Computed properties of Zr8In4Zn3Ga (I4/mmm)

Zr8In4Zn3Ga was built from Zr2InAl (P4/mmm) by replacing 25% of the Al by Ga in an ordered pattern, then replacing Al by Zn.

How was it computed?
r2SCAN: meta-GGA DFT (VASP), gave the structure
PBEsol: plane-wave DFT (VASP), relaxed for itself
PET-OMat-S: machine-learned potential, relaxed for itself

Computing times, on virtual CPUs of a shared AMD EPYC server
Method | k-points | One run
r2SCAN (VASP) | 5×5×5 | 4.4 min on 16 CPUs
PBEsol (VASP) | 5×5×5 | 3 min on 6 CPUs
PET-OMat-S | n/a | under 1 s on 1 CPU
One run is the wall time to compute the 16-atom cell from scratch, at fixed geometry with those k-points, plus any analysis of its bands, orbitals and charges, which differs between methods.

The density of states is a broadened average over interpolated bands, and can be 20% or more from the value at the Fermi level itself.

Where are the atoms?
The crystal is tetragonal (I4/mmm). Its primitive cell in extended XYZ format, in Å:
16
Lattice="0 6.1402 0 -6.1402 0 0 3.0701 3.0701 8.5409" pbc="T T T"
Ga 1.535 1.535 4.27
Zn -1.535 1.535 4.27
Zn 1.535 4.605 4.27
Zn -1.535 4.605 4.27
Zr 0.001 6.141 2.341
Zr -3.071 6.141 2.341
Zr 0.001 3.069 2.341
Zr -3.071 3.069 2.341
Zr 0.001 6.141 6.2
Zr -3.071 6.141 6.2
Zr 0.001 3.069 6.2
Zr -3.071 3.069 6.2
In -1.535 4.605 8.538
In -1.535 1.535 0
In -4.605 4.605 0
In -1.535 4.605 0.003

What does the calculation predict?
Property | Method and value
Formation energy (eV/atom) | r2SCAN gives −0.403, PBEsol gives −0.383, PET-OMat-S gives −0.329
Volume per atom (Å³) | r2SCAN gives 20.13, PBEsol gives 19.52, PET-OMat-S gives 20.43
Bulk modulus (GPa) | PET-OMat-S gives 93
Density of states within 0.4 eV of E_F (states/eV per atom) | r2SCAN gives 0.68, PBEsol gives 0.69

It has no band gap in r2SCAN, and the states at the Fermi level are mainly Zr d.

What is known of its stability?
At 0 K, PET-OMat-S finds no imaginary vibration in a supercell of 64 atoms.